Relaxed structures: HfAl

One point defect at a time was put into HfAl: Al vacancy; H interstitial. The perfect cell has 32 atoms. Its lattice was held, and the atoms relaxed.

HfAl (P4/mmm), relaxed in r2SCAN (VASP):
{"group": "P4/mmm", "cell": {"a": 2.991, "c": 4.143}, "sites": [["Al", "1a", 0, 0, 0], ["Hf", "1d", 0.5, 0.5, 0.5]]}

A neutral Al vacancy in HfAl (P4/mmm), 32-atom cell, relaxed in r2SCAN (VASP):
{"group": "I4/mmm", "cell": {"a": 8.459, "c": 16.57}, "sites": [["Al", "2b", 0, 0, 0.5], ["Al", "4c", 0, 0.5, 0], ["Al", "4d", 0, 0.5, 0.25], ["Al", "4e", 0, 0, 0.2462], ["Al", "8f", 0.25, 0.25, 0.25], ["Al", "8h", 0.2447, 0.2447, 0.5], ["Hf", "16n", 0, 0.2491, 0.3721], ["Hf", "16n", 0, 0.251, 0.1224]]}

A neutral Al vacancy in HfAl (P4/mmm), 32-atom cell, relaxed in PBE (GPAW):
{"group": "I4/mmm", "cell": {"a": 8.535, "c": 16.611}, "sites": [["Al", "2b", 0, 0, 0.5], ["Al", "4c", 0, 0.5, 0], ["Al", "4d", 0, 0.5, 0.25], ["Al", "4e", 0, 0, 0.2463], ["Al", "8f", 0.25, 0.25, 0.25], ["Al", "8h", 0.245, 0.245, 0.5], ["Hf", "16n", 0, 0.2491, 0.3723], ["Hf", "16n", 0, 0.2509, 0.1222]]}

A neutral H interstitial in HfAl (P4/mmm), 32-atom cell, relaxed in r2SCAN (VASP):
{"group": "I4/mmm", "cell": {"a": 8.459, "c": 16.57}, "sites": [["Al", "4e", 0, 0, 0.1248], ["Al", "4e", 0, 0, 0.3713], ["Al", "8g", 0, 0.5, 0.1251], ["Al", "16m", 0.2498, 0.2498, 0.375], ["H", "2b", 0, 0, 0.5], ["Hf", "8i", 0, 0.2506, 0], ["Hf", "8j", 0, 0.2508, 0.5], ["Hf", "16n", 0, 0.2504, 0.2496]]}

A neutral H interstitial in HfAl (P4/mmm), 32-atom cell, relaxed in PBE (GPAW):
{"group": "I4/mmm", "cell": {"a": 8.535, "c": 16.611}, "sites": [["Al", "4e", 0, 0, 0.1248], ["Al", "4e", 0, 0, 0.371], ["Al", "8g", 0, 0.5, 0.1251], ["Al", "16m", 0.2498, 0.2498, 0.375], ["H", "2b", 0, 0, 0.5], ["Hf", "8i", 0, 0.2506, 0], ["Hf", "8j", 0, 0.2509, 0.5], ["Hf", "16n", 0, 0.2504, 0.2496]]}
